Relaxed structures: TiSi2O6

In TiSi2O6, one Ti atom in 4 was replaced by Ga, Ag or Er. All runs used one cell of 36 atoms, in which the atoms and the lattice relaxed.

TiSi2O6 (C2), relaxed in PBE (SIESTA):
{"group": "C2", "cell": {"a": 9.357, "b": 4.888, "c": 5.616, "beta": 91.1}, "sites": [["O", "4c", 0.0866, 0.3313, 0.2199], ["O", "4c", 0.1324, 0.7616, 0.8532], ["O", "4c", 0.2222, 0.9035, 0.416], ["Si", "4c", 0.2385, 0.2281, 0.3399], ["Ti", "2a", 0, 0.551, 0]]}

Ga substituting for Ti in TiSi2O6 (C2), 1 in 4, spin-polarized, relaxed in PBEsol (our DFT code):
{"group": "C2", "cell": {"a": 11.325, "b": 9.902, "c": 10.845, "beta": 120.51}, "sites": [["Ga", "2a", 0, 0.2687, 0], ["O", "4c", 0.0582, 0.6658, 0.9055], ["O", "4c", 0.063, 0.1619, 0.9096], ["O", "4c", 0.1055, 0.4623, 0.7774], ["O", "4c", 0.1064, 0.1182, 0.3709], ["O", "4c", 0.1079, 0.6233, 0.3726], ["O", "4c", 0.1085, 0.962, 0.7791], ["O", "4c", 0.1378, 0.3771, 0.1282], ["O", "4c", 0.1415, 0.8714, 0.1288], ["O", "4c", 0.1433, 0.2119, 0.7198], ["O", "4c", 0.1461, 0.712, 0.7224], ["O", "4c", 0.1916, 0.4147, 0.5935], ["O", "4c", 0.1941, 0.9145, 0.5956], ["Si", "4c", 0.0507, 0.6168, 0.7589], ["Si", "4c", 0.052, 0.1168, 0.7628], ["Si", "4c", 0.2, 0.366, 0.741], ["Si", "4c", 0.2052, 0.8655, 0.7448], ["Ti", "2a", 0, 0.7702, 0], ["Ti", "4c", 0.2489, 0.5205, 0.4996]]}

Ag substituting for Ti in TiSi2O6 (C2), 1 in 4, spin-polarized, relaxed in PBEsol (our DFT code):
{"group": "C2", "cell": {"a": 11.556, "b": 9.745, "c": 10.78, "beta": 120.67}, "sites": [["Ag", "2a", 0, 0.7798, 0], ["O", "4c", 0.0334, 0.1, 0.8874], ["O", "4c", 0.0427, 0.7403, 0.1962], ["O", "4c", 0.0714, 0.2682, 0.7201], ["O", "4c", 0.0944, 0.0677, 0.3988], ["O", "4c", 0.102, 0.6008, 0.4205], ["O", "4c", 0.1122, 0.7518, 0.6885], ["O", "4c", 0.123, 0.5205, 0.8217], ["O", "4c", 0.1403, 0.3224, 0.1092], ["O", "4c", 0.1702, 0.0141, 0.7613], ["O", "4c", 0.1891, 0.8193, 0.062], ["O", "4c", 0.227, 0.4225, 0.668], ["O", "4c", 0.2346, 0.3754, 0.3848], ["Si", "4c", 0.0272, 0.6511, 0.7311], ["Si", "4c", 0.0471, 0.1088, 0.7438], ["Si", "4c", 0.1877, 0.3848, 0.7882], ["Si", "4c", 0.2266, 0.8682, 0.7404], ["Ti", "2a", 0, 0.2116, 0], ["Ti", "4c", 0.2426, 0.4885, 0.5211]]}

Ag substituting for Ti in TiSi2O6 (C2), 1 in 4, spin-polarized, relaxed in PBE (SIESTA):
{"group": "C2", "cell": {"a": 11.543, "b": 9.716, "c": 10.712, "beta": 120.41}, "sites": [["Ag", "2a", 0, 0.7806, 0], ["O", "4c", 0.0342, 0.0916, 0.8863], ["O", "4c", 0.0573, 0.7418, 0.2058], ["O", "4c", 0.0671, 0.2729, 0.7188], ["O", "4c", 0.0905, 0.0637, 0.405], ["O", "4c", 0.1036, 0.5979, 0.4266], ["O", "4c", 0.1056, 0.756, 0.6823], ["O", "4c", 0.1199, 0.5254, 0.8311], ["O", "4c", 0.1407, 0.3177, 0.1082], ["O", "4c", 0.1795, 0.0203, 0.7598], ["O", "4c", 0.1916, 0.8214, 0.0491], ["O", "4c", 0.2303, 0.3655, 0.3879], ["O", "4c", 0.2331, 0.4318, 0.6809], ["Si", "4c", 0.0222, 0.6526, 0.7284], ["Si", "4c", 0.0497, 0.1082, 0.7414], ["Si", "4c", 0.1871, 0.3885, 0.7973], ["Si", "4c", 0.2282, 0.8667, 0.7385], ["Ti", "2a", 0, 0.2048, 0], ["Ti", "4c", 0.2458, 0.4852, 0.526]]}

Er substituting for Ti in TiSi2O6 (C2), 1 in 4, spin-polarized, relaxed in PBEsol (our DFT code):
{"group": "C2", "cell": {"a": 11.454, "b": 9.848, "c": 11.009, "beta": 118.74}, "sites": [["Er", "2a", 0, 0.3018, 0], ["O", "4c", 0.039, 0.6523, 0.8918], ["O", "4c", 0.0424, 0.1743, 0.881], ["O", "4c", 0.0733, 0.9633, 0.7476], ["O", "4c", 0.1091, 0.4572, 0.78], ["O", "4c", 0.1097, 0.6011, 0.377], ["O", "4c", 0.113, 0.1423, 0.3915], ["O", "4c", 0.1294, 0.7112, 0.7132], ["O", "4c", 0.1448, 0.2101, 0.7117], ["O", "4c", 0.1453, 0.8579, 0.1125], ["O", "4c", 0.1745, 0.3866, 0.1461], ["O", "4c", 0.1773, 0.9101, 0.5809], ["O", "4c", 0.2228, 0.4203, 0.6196], ["Si", "4c", 0.0371, 0.1246, 0.7392], ["Si", "4c", 0.0414, 0.6074, 0.7507], ["Si", "4c", 0.1776, 0.8685, 0.7242], ["Si", "4c", 0.2089, 0.362, 0.7497], ["Ti", "2a", 0, 0.7595, 0], ["Ti", "4c", 0.2404, 0.02, 0.4947]]}
